Relaxed structures: Ti6GeSi2

Films of Ti6GeSi2 with (10-10) faces were cut to different thicknesses. Each has the bulk's composition, and bare surfaces. Indices refer to the conventional cell of the ordered crystal (P-62m). The in-plane lattice was held at the bulk's, and all atoms relaxed.

Ti6GeSi2 (P-62m), relaxed in r2SCAN:
{"group": "P-62m", "cell": {"a": 6.901, "c": 3.459}, "sites": [["Ge", "1a", 0, 0, 0], ["Si", "2d", "1/3", "2/3", 0.5], ["Ti", "3f", 0, 0.4057, 0], ["Ti", "3g", 0, 0.7359, 0.5]]}

The (10-10) surface of Ti6GeSi2 (P-62m), 5.9 Å film, relaxed in r2SCAN:
9
Lattice="6.9014 0 0 0 3.4587 0 0 0 17.8155" pbc="T T F"
Ti 1.945 0 6.712
Si 6.897 1.729 7.013
Ti 4.315 1.729 7.129
Ge 3.622 0 8.908
Ti 6.291 0 8.908
Ti 1.73 1.729 8.908
Ti 4.315 1.729 10.687
Si 6.897 1.729 10.802
Ti 1.945 0 11.104

The (10-10) surface of Ti6GeSi2 (P-62m), 5.9 Å film, relaxed in PBEsol:
9
Lattice="6.864 0 0 0 3.4203 0 0 0 17.8155" pbc="T T F"
Ti 1.961 0 6.731
Si 0 1.71 7.012
Ti 4.308 1.71 7.155
Ge 3.574 0 8.908
Ti 6.214 0 8.908
Ti 1.7 1.71 8.908
Ti 4.308 1.71 10.661
Si 0 1.71 10.803
Ti 1.961 0 11.084

The (10-10) surface of Ti6GeSi2 (P-62m), 11.9 Å film, relaxed in r2SCAN:
18
Lattice="6.9014 0 0 0 3.4587 0 0 0 23.7599" pbc="T T F"
Ti 1.895 0 6.709
Si 6.88 1.729 7.029
Ti 4.311 1.729 7.116
Ge 3.545 0 8.812
Ti 6.268 0 8.917
Ti 1.686 1.729 8.929
Ti 4.375 1.729 10.469
Si 0.017 1.729 10.895
Ti 2.08 0 11.319
Ti 5.53 0 12.441
Si 3.468 1.729 12.865
Ti 0.924 1.729 13.29
Ti 2.818 0 14.843
Ti 5.136 1.729 14.831
Ge 0.094 0 14.948
Ti 0.861 1.729 16.644
Si 3.429 1.729 16.731
Ti 5.345 0 17.051

The (10-10) surface of Ti6GeSi2 (P-62m), 11.9 Å film, relaxed in PBEsol:
18
Lattice="6.864 0 0 0 3.4203 0 0 0 23.7599" pbc="T T F"
Ti 1.91 0 6.746
Si 6.848 1.71 7.046
Ti 4.299 1.71 7.15
Ge 3.519 0 8.838
Ti 6.215 0 8.928
Ti 1.665 1.71 8.942
Ti 4.352 1.71 10.487
Si 0.013 1.71 10.896
Ti 2.066 0 11.318
Ti 5.498 0 12.441
Si 3.445 1.71 12.864
Ti 0.92 1.71 13.273
Ti 2.783 0 14.832
Ti 5.097 1.71 14.817
Ge 0.087 0 14.922
Ti 0.867 1.71 16.609
Si 3.416 1.71 16.714
Ti 5.342 0 17.014

The (10-10) surface of Ti6GeSi2 (P-62m), 17.8 Å film, relaxed in r2SCAN:
27
Lattice="6.9014 0 0 0 3.4587 0 0 0 29.7042" pbc="T T F"
Ti 1.886 0 6.69
Si 6.873 1.729 7.012
Ti 4.303 1.729 7.097
Ge 3.541 0 8.795
Ti 6.264 0 8.902
Ti 1.68 1.729 8.911
Ti 4.366 1.729 10.454
Si 0.012 1.729 10.88
Ti 2.078 0 11.299
Ti 5.512 0 12.425
Si 3.463 1.729 12.86
Ti 0.928 1.729 13.275
Ge 0.008 0 14.852
Ti 2.811 0 14.852
Ti 5.088 1.729 14.852
Ti 0.928 1.729 16.429
Si 3.463 1.729 16.844
Ti 5.512 0 17.279
Ti 2.078 0 18.406
Si 0.012 1.729 18.825
Ti 4.366 1.729 19.251
Ti 6.264 0 20.802
Ti 1.68 1.729 20.793
Ge 3.541 0 20.909
Ti 4.303 1.729 22.607
Si 6.873 1.729 22.692
Ti 1.886 0 23.014

The (10-10) surface of Ti6GeSi2 (P-62m), 17.8 Å film, relaxed in PBEsol:
27
Lattice="6.864 0 0 0 3.4203 0 0 0 29.7042" pbc="T T F"
Ti 1.904 0 6.744
Si 6.842 1.71 7.048
Ti 4.293 1.71 7.149
Ge 3.515 0 8.837
Ti 6.212 0 8.93
Ti 1.66 1.71 8.943
Ti 4.344 1.71 10.486
Si 0.009 1.71 10.9
Ti 2.065 0 11.316
Ti 5.482 0 12.443
Si 3.442 1.71 12.873
Ti 0.923 1.71 13.278
Ge 0.008 0 14.852
Ti 2.789 0 14.852
Ti 5.054 1.71 14.852
Ti 0.923 1.71 16.426
Si 3.442 1.71 16.831
Ti 5.482 0 17.261
Ti 2.065 0 18.389
Si 0.009 1.71 18.804
Ti 4.344 1.71 19.218
Ti 6.212 0 20.774
Ti 1.66 1.71 20.762
Ge 3.515 0 20.867
Ti 4.293 1.71 22.555
Si 6.842 1.71 22.656
Ti 1.904 0 22.96
